Relaxed structures: WO3

One point defect at a time was put into WO3: O vacancy (site 1 of 12); W vacancy (site 3 of 4). The perfect cell has 32 atoms. Its lattice was held, and the atoms relaxed.

WO3 (P-1), relaxed in PBE (VASP):
{"group": "P-1", "cell": {"a": 7.625, "b": 7.649, "c": 7.819, "alpha": 89.93, "beta": 89.95, "gamma": 89.85}, "sites": [["O", "2i", 0.0012, 0.498, 0.2649], ["O", "2i", 0.0014, 0.0057, 0.2355], ["O", "2i", 0.2365, 0.5139, 0.9958], ["O", "2i", 0.2368, 0.0137, 0.5044], ["O", "2i", 0.245, 0.7488, 0.2657], ["O", "2i", 0.2473, 0.251, 0.7656], ["O", "2i", 0.2526, 0.249, 0.2345], ["O", "2i", 0.255, 0.7511, 0.7345], ["O", "2i", 0.263, 0.986, 0.0044], ["O", "2i", 0.2637, 0.4862, 0.4958], ["O", "2i", 0.4986, 0.4943, 0.765], ["O", "2i", 0.4988, 0.002, 0.7355], ["W", "2i", 0.2389, 0.0123, 0.7785], ["W", "2i", 0.2393, 0.5128, 0.7217], ["W", "2i", 0.2607, 0.9872, 0.2784], ["W", "2i", 0.2612, 0.4876, 0.2217]]}

A neutral O vacancy (site 1 of 12) in WO3 (P-1), 32-atom cell, spin-polarized, relaxed in PBE (VASP):
31
Lattice="7.6249 -0.0285 -0.021 0.0077 7.6489 -0.0714 0.0154 0.082 7.8186" pbc="T T T"
O 1.914 7.633 -0.07
O 5.712 0.027 -0.009
O 1.907 3.813 0.015
W 5.729 0.08 1.815
W 5.713 3.909 1.773
W 1.925 7.596 1.761
O 3.822 3.849 1.934
O 7.622 3.825 1.926
O 1.91 5.747 1.926
O 5.732 5.8 1.903
O 3.853 0.012 2.005
O 7.595 0.009 1.985
O 1.915 1.905 1.969
O 5.718 1.912 1.992
W 1.901 3.771 2.119
O 5.727 3.861 3.83
O 1.914 7.679 3.813
O 1.914 3.848 3.928
W 5.74 3.77 5.645
W 1.903 0.098 5.702
O 5.725 1.874 5.69
O 5.732 5.78 5.721
O 3.861 7.67 5.692
O 7.598 7.661 5.683
O 7.627 3.832 5.832
O 3.837 3.851 5.845
O 1.917 5.801 5.84
O 1.917 1.952 5.868
W 5.724 7.61 5.917
W 1.929 3.93 6.025
O 5.734 3.867 7.762

A neutral W vacancy (site 3 of 4) in WO3 (P-1), 32-atom cell, relaxed in PBE (VASP):
31
Lattice="7.6249 -0.0285 -0.021 0.0077 7.6489 -0.0714 0.0154 0.082 7.8186" pbc="T T T"
O 1.774 3.83 0.032
O 4.944 2.969 1.234
O 4.062 3.912 1.284
O 6.049 5.713 1.414
W 5.888 7.403 1.616
W 2.036 7.546 1.709
O 2.187 1.915 1.926
O 1.86 5.702 1.911
O 3.935 7.469 1.877
O 0.105 0.201 1.956
O 4.948 2.123 2.211
O 7.598 3.464 2.172
W 1.673 3.692 2.162
O 5.428 4.266 3.776
O 5.849 7.645 3.77
O 2.006 0.04 3.893
O 2.061 3.85 3.937
W 5.617 4.12 5.467
W 5.904 0.253 5.635
O 5.799 2.095 5.635
W 2.098 7.622 5.611
O 3.916 0.127 5.83
O 7.617 3.926 5.768
O 1.993 5.806 5.81
O 0.101 0.14 5.859
O 1.951 1.988 5.897
O 5.791 5.899 5.943
W 1.829 3.805 6.043
O 3.868 3.915 6.04
O 2.031 7.695 7.736
O 5.812 0.388 7.78
